Relaxed structures: CdO

The outermost plane of Cd on both faces of a (110) film of CdO was replaced by Mg, Ni or Cu. The film has 16 atoms in its cell. They relaxed, at the in-plane lattice that an earlier step gave it.

A (110) film of CdO, about 14 Å thick, relaxed in LDA (VASP):
16
Lattice="5.0146 0 0 0 3.5458 0 0 0 25.4106" pbc="T T F"
O 1.284 0 6.465
Cd 2.291 1.773 6.754
Cd 0.015 0 8.218
O 3.796 1.773 8.287
O 1.281 0 10.014
Cd 2.534 1.773 10.079
Cd 0.042 0 11.798
O 3.8 1.773 11.834
O 1.293 0 13.577
Cd 2.549 1.773 13.613
Cd 0.027 0 15.332
O 3.788 1.773 15.396
O 1.288 0 17.124
Cd 2.522 1.773 17.192
Cd 4.798 0 18.657
O 3.792 1.773 18.946

A (110) film of CdO, about 14 Å thick, with Mg for the outermost Cd, relaxed in LDA (VASP):
16
Lattice="5.0146 0 0 0 3.5458 0 0 0 25.4819" pbc="T T F"
O 1.587 0 6.816
Mg 2.269 1.773 6.993
Cd 4.977 0 8.248
O 3.731 1.773 8.256
O 1.236 0 10.066
Cd 2.501 1.773 10.095
Cd 0.001 0 11.845
O 3.756 1.773 11.855
O 1.249 0 13.627
Cd 2.508 1.773 13.637
Cd 5.008 0 15.387
O 3.743 1.773 15.416
O 1.223 0 17.226
Cd 2.47 1.773 17.234
Mg 4.776 0 18.489
O 4.094 1.773 18.666

A (110) film of CdO, about 14 Å thick, with Ni for the outermost Cd, spin-polarized, relaxed in LDA (VASP):
16
Lattice="5.0146 0 0 0 3.5458 0 0 0 25.4819" pbc="T T F"
O 1.934 0 7.023
Ni 2.238 1.773 7.237
Cd 0.017 0 8.242
O 3.766 1.773 8.253
O 1.146 0 10.105
Cd 2.408 1.773 10.063
O 3.645 1.773 11.832
Cd 4.904 0 11.871
Cd 2.396 1.773 13.611
O 1.138 0 13.65
Cd 4.915 0 15.419
O 3.654 1.773 15.377
O 1.259 0 17.229
Cd 2.524 1.773 17.24
Ni 4.745 0 18.244
O 4.442 1.773 18.459

A (110) film of CdO, about 14 Å thick, with Cu for the outermost Cd, relaxed in LDA (VASP):
16
Lattice="5.0146 0 0 0 3.5458 0 0 0 25.4819" pbc="T T F"
O 1.781 0 6.916
Cu 2.236 1.773 7.173
Cd 0.001 0 8.231
O 3.762 1.773 8.28
O 1.185 0 10.084
Cd 2.447 1.773 10.083
O 3.693 1.773 11.848
Cd 4.952 0 11.855
O 1.185 0 13.634
Cd 2.445 1.773 13.627
Cd 4.954 0 15.399
O 3.693 1.773 15.398
O 1.255 0 17.202
Cd 2.509 1.773 17.251
Cu 4.743 0 18.309
O 4.289 1.773 18.566
